Relaxed structures: La2PtAlSi2

In La2PtAlSi2, every Si atom was replaced by Ge, Sn or Pb. Each began in the structure of La2PtAlSi2, and the atoms and the lattice relaxed within its symmetry.

La2PtAlGe2 (Imm2), held on the lattice of La2PtAlSi2, relaxed in PBE (VASP):
{"group": "Imm2", "cell": {"a": 4.253, "b": 4.307, "c": 14.908}, "sites": [["Al", "2b", 0, 0.5, 0.7922], ["Ge", "2a", 0, 0, 0.2082], ["Ge", "2b", 0, 0.5, 0.9566], ["La", "2a", 0, 0, 0.6196], ["La", "2b", 0, 0.5, 0.3803], ["Pt", "2a", 0, 0, 0.0431]]}
